Relaxed structures: AlN

In AlN, one Al atom in 18 was replaced by Mg or In. All runs used one cell of 36 atoms, in which the atoms and the lattice relaxed.

Mg substituting for Al in AlN (P63mc), 1 in 18, spin-polarized, relaxed in r2SCAN (VASP):
{"group": "R3m", "cell": {"a": 9.376, "c": 14.921}, "sites": [["Al", "3a", 0, 0, 0.6094], ["Al", "3a", 0, 0, 0.9447], ["Al", "9b", 0.1084, 0.5542, 0.1112], ["Al", "9b", 0.1094, 0.5547, 0.7772], ["Al", "9b", 0.1109, 0.2218, 0.7772], ["Al", "18c", 0.0002, 0.3341, 0.2771], ["Mg", "3a", 0, 0, 0.2742], ["N", "3a", 0, 0, 0.0728], ["N", "3a", 0, 0, 0.4148], ["N", "3a", 0, 0, 0.7377], ["N", "9b", 0.0953, 0.5476, 0.9026], ["N", "9b", 0.1101, 0.5551, 0.2388], ["N", "9b", 0.1109, 0.2217, 0.9051], ["N", "18c", 0.0002, 0.3327, 0.7379]]}

Mg substituting for Al in AlN (P63mc), 1 in 18, spin-polarized, relaxed in PBEsol (VASP):
{"group": "R3m", "cell": {"a": 9.403, "c": 14.939}, "sites": [["Al", "3a", 0, 0, 0.2757], ["Al", "3a", 0, 0, 0.6111], ["Al", "9b", 0.1093, 0.5546, 0.7778], ["Al", "9b", 0.1095, 0.5548, 0.4438], ["Al", "9b", 0.1109, 0.2217, 0.4437], ["Al", "18c", 0.0001, 0.3341, 0.9437], ["Mg", "3a", 0, 0, 0.9416], ["N", "3a", 0, 0, 0.0813], ["N", "3a", 0, 0, 0.4044], ["N", "3a", 0, 0, 0.7394], ["N", "9b", 0.0954, 0.5477, 0.5693], ["N", "9b", 0.1099, 0.555, 0.9057], ["N", "9b", 0.1109, 0.2217, 0.5717], ["N", "18c", 0.0001, 0.3327, 0.4047]]}

In substituting for Al in AlN (P63mc), 1 in 18, relaxed in r2SCAN (VASP):
{"group": "R3m", "cell": {"a": 9.384, "c": 15.067}, "sites": [["Al", "3a", 0, 0, 0.2769], ["Al", "3a", 0, 0, 0.6108], ["Al", "9b", 0.1071, 0.5536, 0.4418], ["Al", "9b", 0.1085, 0.5542, 0.7809], ["Al", "9b", 0.111, 0.222, 0.4438], ["Al", "18c", 0.0009, 0.3366, 0.9443], ["In", "3a", 0, 0, 0.9443], ["N", "3a", 0, 0, 0.0851], ["N", "3a", 0, 0, 0.4047], ["N", "3a", 0, 0, 0.7387], ["N", "9b", 0.0891, 0.5446, 0.5662], ["N", "9b", 0.1097, 0.5549, 0.9063], ["N", "9b", 0.1107, 0.5553, 0.2381], ["N", "18c", 0.0016, 0.3336, 0.0705]]}
